Ti4AlInN2 (P-3m1)

Ti4AlInN2 was built from Ti2InN (P63/mmc) by making a 2 + 2 superlattice of In and Al (0001) planes (on the ordered crystal's own axes).

VASP relaxed the cell in r2SCAN, with PBE PAW potentials (N, Al, Ti_sv, In_d), a 520 eV cutoff, Gaussian smearing of 0.1 eV. A copy was also relaxed with the machine-learned potential PET-MAD-S 1.6.

Computing times, on virtual CPUs of a shared server
Method | k-points | One run
r2SCAN (VASP) | 12×12×1 | not given
r2SCAN (GPAW) | 12×12×1 | 40 min on 8 CPUs
PET-MAD-S 1.6 | n/a | under 1 s on 1 CPU
One run is the wall time to compute the 16-atom cell from scratch, at fixed geometry with those k-points, plus any analysis of its bands, orbitals and charges, which differs between methods.

The density of states is a broadened average over interpolated bands, and can be 20% or more from the value at the Fermi level itself.

{"space_group": "P-3m1 (No. 164)", "abc_angstrom": [3.024, 3.024, 27.715], "angles": [90, 90, 120], "sites": [["N", "2c", 0, 0, 0.2441], ["N", "1a", 0, 0, 0], ["N", "1b", 0, 0, 0.5], ["Ti", "2d", 0.6667, 0.3333, 0.0416], ["Ti", "2d", 0.3333, 0.6667, 0.4587], ["Ti", "2d", 0.6667, 0.3333, 0.2021], ["Ti", "2d", 0.3333, 0.6667, 0.285], ["Al", "2d", 0.3333, 0.6667, 0.1218], ["In", "2d", 0.6667, 0.3333, 0.3718]]}

At 0 K, PET-MAD-S 1.6 finds no imaginary vibration in a supercell of 64 atoms.

Property | Method and value
Formation energy (eV/atom) | r2SCAN gives −1.262, PET-MAD-S 1.6 gives −1.272
Volume per atom (Å³) | r2SCAN gives 13.72, PET-MAD-S 1.6 gives 13.78
Bulk modulus (GPa) | PET-MAD-S 1.6 gives 138
Density of states within 0.4 eV of E_F (states/eV per atom) | r2SCAN gives 0.45

It has no band gap in r2SCAN, and the states at the Fermi level are mainly Ti d.